Relaxed structures: Cu2SnS2Se

Films of Cu2SnS2Se with (110) faces were cut to different thicknesses. Each has the bulk's composition, and bare surfaces. Indices refer to the conventional cell of the ordered crystal (Cmc21). The in-plane lattice was held at the bulk's, and all atoms relaxed.

Cu2SnS2Se (Cmc21), relaxed in r2SCAN+SOC:
{"group": "Cmc2_1", "cell": {"a": 11.635, "b": 6.728, "c": 6.45}, "sites": [["Cu", "8b", 0.1803, 0.1548, 0.4996], ["S", "8b", 0.1775, 0.156, 0.1443], ["Se", "4a", 0, 0.3096, 0.6252], ["Sn", "4a", 0, 0.3099, 0.033]]}

The (110) surface of Cu2SnS2Se (Cmc21), 5.8 Å film, relaxed in r2SCAN:
12
Lattice="6.7208 0 0 0 6.45 0 0 0 16.8682" pbc="T T F"
Se 2.164 0.86 6.326
S 4.627 4.271 6.441
Cu 4.217 6.386 7.034
Sn 2.68 3.145 7.165
S 5.752 1.029 8.343
Cu 5.532 3.31 8.383
Cu 1.194 0.085 8.485
S 0.974 4.254 8.525
Sn 4.046 6.37 9.703
Cu 2.509 3.161 9.834
S 2.098 1.046 10.427
Se 4.562 4.085 10.542

The (110) surface of Cu2SnS2Se (Cmc21), 5.8 Å film, relaxed in PBEsol:
12
Lattice="6.6682 0 0 0 6.396 0 0 0 16.8682" pbc="T T F"
Se 2.144 0.835 6.38
S 4.633 4.24 6.417
Cu 4.204 6.326 7.007
Sn 2.692 3.13 7.21
S 5.726 1.028 8.297
Cu 5.49 3.284 8.356
Cu 1.184 0.086 8.512
S 0.947 4.226 8.571
Sn 3.981 6.328 9.658
Cu 2.469 3.128 9.861
S 2.04 1.042 10.451
Se 4.53 4.033 10.488

The (110) surface of Cu2SnS2Se (Cmc21), 5.8 Å film, relaxed in r2SCAN+SOC:
12
Lattice="6.7199 0 0 0 6.4502 0 0 0 16.8682" pbc="T T F"
Se 2.164 0.86 6.326
S 4.627 4.271 6.44
Cu 4.216 6.386 7.035
Sn 2.68 3.144 7.165
S 5.751 1.03 8.344
Cu 5.531 3.31 8.382
Cu 1.194 0.085 8.486
S 0.974 4.255 8.524
Sn 4.045 6.37 9.703
Cu 2.509 3.161 9.833
S 2.098 1.046 10.428
Se 4.561 4.086 10.542

The (110) surface of Cu2SnS2Se (Cmc21), 11.6 Å film, relaxed in r2SCAN:
24
Lattice="6.7208 0 0 0 6.45 0 0 0 22.6444" pbc="T T F"
Se 2.281 0.721 6.41
S 4.6 4.162 6.519
Sn 2.374 3.244 6.638
Cu 4.346 6.257 7.089
S 5.773 0.998 8.312
Cu 5.743 3.287 8.279
Cu 1.175 0.049 8.445
S 1.074 4.214 8.501
Sn 4.43 0.276 10.2
Se 4.396 4.094 10.233
Cu 2.025 3.27 10.346
S 2.117 0.982 10.358
Cu 1.343 0.045 12.298
S 1.251 4.207 12.286
Se 5.693 0.869 12.412
Sn 5.659 3.501 12.444
S 2.294 0.989 14.144
Cu 2.193 3.274 14.2
S 4.316 4.223 14.332
Cu 4.346 0.061 14.365
Cu 5.743 3.032 15.555
Sn 0.994 0.019 16.007
S 5.489 0.937 16.126
Se 1.087 3.946 16.234

The (110) surface of Cu2SnS2Se (Cmc21), 11.6 Å film, relaxed in PBEsol:
24
Lattice="6.6682 0 0 0 6.396 0 0 0 22.6444" pbc="T T F"
Se 2.246 0.689 6.439
S 4.582 4.145 6.574
Sn 2.364 3.215 6.727
Cu 4.295 6.226 7.144
S 5.765 0.998 8.297
Cu 5.677 3.259 8.336
Cu 1.175 0.055 8.482
S 1.036 4.196 8.558
Sn 4.404 0.269 10.186
Se 4.336 4.026 10.228
S 2.08 0.976 10.369
Cu 2.012 3.234 10.357
Cu 1.329 0.036 12.287
S 1.262 4.174 12.276
Se 5.673 0.828 12.417
Sn 5.605 3.467 12.459
S 2.305 0.998 14.086
Cu 2.167 3.253 14.162
Cu 4.332 0.061 14.308
S 4.245 4.196 14.348
Cu 5.715 3.028 15.501
Sn 0.977 0.017 15.918
S 5.427 0.947 16.07
Se 1.095 3.887 16.205

The (110) surface of Cu2SnS2Se (Cmc21), 11.6 Å film, relaxed in r2SCAN+SOC:
24
Lattice="6.7199 0 0 0 6.4502 0 0 0 22.6444" pbc="T T F"
Se 2.28 0.722 6.411
S 4.598 4.163 6.517
Sn 2.372 3.244 6.638
Cu 4.345 6.258 7.09
S 5.771 0.998 8.313
Cu 5.741 3.287 8.277
Cu 1.174 0.048 8.445
S 1.074 4.214 8.5
Sn 4.429 0.275 10.202
Se 4.395 4.094 10.232
Cu 2.024 3.269 10.347
S 2.117 0.982 10.358
Cu 1.343 0.044 12.298
S 1.251 4.207 12.286
Se 5.692 0.869 12.412
Sn 5.658 3.5 12.443
S 2.294 0.989 14.144
Cu 2.193 3.273 14.199
S 4.316 4.223 14.331
Cu 4.346 0.062 14.367
Cu 5.742 3.032 15.555
Sn 0.995 0.019 16.007
S 5.489 0.938 16.127
Se 1.088 3.947 16.234

The (110) surface of Cu2SnS2Se (Cmc21), 17.3 Å film, relaxed in r2SCAN:
36
Lattice="6.7208 0 0 0 6.45 0 0 0 28.4206" pbc="T T F"
Se 2.278 0.699 6.369
S 4.599 4.145 6.506
Sn 2.373 3.222 6.6
Cu 4.337 6.24 7.082
S 5.761 0.976 8.316
Cu 5.744 3.264 8.26
Cu 1.163 0.026 8.396
S 1.074 4.193 8.462
Sn 4.413 0.259 10.205
Se 4.4 4.076 10.222
S 2.101 0.962 10.307
Cu 2.037 3.25 10.301
Cu 1.316 0.033 12.24
S 1.254 4.193 12.239
Se 5.695 0.848 12.428
Sn 5.667 3.478 12.427
Cu 2.326 3.27 14.045
S 2.33 0.972 14.065
Cu 4.406 0.045 14.375
S 4.401 4.197 14.356
Sn 1.064 0.253 15.994
Se 1.036 4.073 15.993
S 5.477 0.968 16.182
Cu 5.416 3.258 16.181
Cu 4.694 0.025 18.12
S 4.63 4.187 18.114
Se 2.331 0.851 18.199
Sn 2.318 3.484 18.215
S 5.657 0.968 19.959
Cu 5.568 3.251 20.024
S 0.97 4.201 20.104
Cu 0.987 0.039 20.16
Cu 2.394 3.015 21.339
Sn 4.358 6.447 21.821
S 2.132 0.92 21.915
Se 4.453 3.924 22.052

The (110) surface of Cu2SnS2Se (Cmc21), 17.3 Å film, relaxed in PBEsol:
36
Lattice="6.6682 0 0 0 6.396 0 0 0 28.4206" pbc="T T F"
Se 2.246 0.671 6.418
S 4.583 4.131 6.591
Sn 2.366 3.195 6.708
Cu 4.283 6.213 7.163
S 5.751 0.977 8.33
Cu 5.685 3.238 8.345
Cu 1.162 0.038 8.453
S 1.041 4.179 8.543
Sn 4.389 0.258 10.225
Se 4.342 4.012 10.237
S 2.062 0.956 10.338
Cu 2.024 3.216 10.335
Cu 1.307 0.027 12.254
S 1.268 4.162 12.252
Se 5.676 0.812 12.47
Sn 5.618 3.445 12.454
S 2.341 0.969 14.034
Cu 2.299 3.237 14.048
Cu 4.38 0.039 14.372
S 4.338 4.167 14.387
Sn 1.061 0.247 15.967
Se 1.003 4.01 15.951
S 5.41 0.964 16.169
Cu 5.371 3.225 16.167
Cu 4.654 0.018 18.085
S 4.616 4.154 18.083
Se 2.336 0.814 18.183
Sn 2.289 3.456 18.196
S 5.638 0.981 19.878
Cu 5.516 3.236 19.968
Cu 0.993 0.04 20.076
S 0.928 4.175 20.091
Cu 2.396 3.015 21.258
Sn 4.312 6.393 21.712
S 2.095 0.933 21.829
Se 4.433 3.869 22.003

The (110) surface of Cu2SnS2Se (Cmc21), 17.3 Å film, relaxed in r2SCAN+SOC:
36
Lattice="6.7199 0 0 0 6.4502 0 0 0 28.4206" pbc="T T F"
Se 2.279 0.7 6.369
S 4.6 4.145 6.505
Sn 2.375 3.221 6.6
Cu 4.337 6.239 7.082
S 5.76 0.976 8.317
Cu 5.744 3.264 8.26
Cu 1.163 0.026 8.397
S 1.075 4.194 8.461
Sn 4.413 0.258 10.206
Se 4.399 4.077 10.221
S 2.102 0.962 10.307
Cu 2.036 3.25 10.301
Cu 1.316 0.033 12.24
S 1.254 4.193 12.239
Se 5.694 0.848 12.428
Sn 5.666 3.477 12.426
Cu 2.326 3.27 14.045
S 2.33 0.972 14.065
Cu 4.404 0.045 14.376
S 4.401 4.197 14.355
Sn 1.064 0.252 15.994
Se 1.036 4.073 15.992
S 5.476 0.968 16.182
Cu 5.414 3.258 16.181
Cu 4.694 0.025 18.12
S 4.628 4.187 18.114
Se 2.331 0.851 18.199
Sn 2.317 3.484 18.215
S 5.656 0.969 19.959
Cu 5.567 3.251 20.023
S 0.97 4.201 20.103
Cu 0.986 0.039 20.161
Cu 2.393 3.014 21.338
Sn 4.355 6.446 21.821
S 2.131 0.92 21.916
Se 4.451 3.925 22.051
